Crystal record: Hg4MgZnSeTe5 (Cm)

This crystal was built from Hg4Zn2SeTe5 (Cm; itself made from HgTe by substitution) by replacing 50% of the Zn by Mg in an ordered pattern.

Structure relaxed by r2SCAN in a DFT program. Relaxed separately: the hybrid HSE06 and PBEsol.

Computing times, on virtual CPUs of a shared AMD EPYC server
Method | k-points | One run
r2SCAN | 6×6×6 | 5.2 min on 8 CPUs
PBEsol | 6×6×6 | 4.9 min on 4 CPUs
r2SCAN+D4+SOC | 6×6×6 | 6.1 min on 8 CPUs
HSE06 | 4×4×4 | 1.8 min on 6 CPUs
HISS | 4×4×4 | 85 s on 6 CPUs
One run is the wall time to compute the 12-atom cell from scratch, at fixed geometry with those k-points, plus any analysis of its bands, orbitals and charges, which differs between methods. Semilocal runs correct the energies, forces and stresses of HSE06 and HISS for a coarse k-mesh, and a single run's time leaves them out.

Spin-orbit coupling is left out of the properties listed below, though the crystal holds Hg and Te. The HSE06 k-mesh is coarse, which can put its gap about 0.1 eV off.

The crystal is monoclinic (Cm). Its primitive cell in POSCAR format:
Hg4MgZnSeTe5
1.0
0 -4.5293 0
-7.5046 2.2646 -0.0024
-2.0503 2.2646 -11.5841
Mg Zn Se Te Hg
1 1 1 5 4
Direct
0.9982 0.4846 0.5117
0.3301 0.4901 0.17
0.5046 0.3908 0.6184
0.1627 0.8652 0.4603
0.8357 0.384 0.2875
0.4883 0.8487 0.1279
0.1713 0.3761 0.9665
0.8361 0.8863 0.7859
0.9981 0.9932 0.0031
0.6661 0.5027 0.8295
0.3427 0.027 0.6585
0.666 0.0014 0.3307

At 0 K, r2SCAN finds no imaginary vibration at the zone centre. Its r2SCAN energy of mixing from Hg4Zn2SeTe5 and Hg4Mg2SeTe5 in the Cm structure is −10 meV/atom.

Band gap (eV): r2SCAN gives 0.21, HSE06 gives 0.60, PBEsol gives 0.00
Formation energy (eV/atom): r2SCAN gives −0.421, HSE06 gives −0.481, PBEsol gives −0.321
Volume per atom (Å³): r2SCAN gives 32.81, HSE06 gives 32.82, PBEsol gives 32.03
Bulk modulus (GPa): PBEsol gives 43
Harmonic-mean electron mass (m_e): HSE06 gives 0.052
Harmonic-mean hole mass (m_e): HSE06 gives 0.13

The r2SCAN gap is so narrow that the bands may be crossed or inverted. The hybrid HISS in a DFT program disagrees on the band gap, giving 0.95 eV.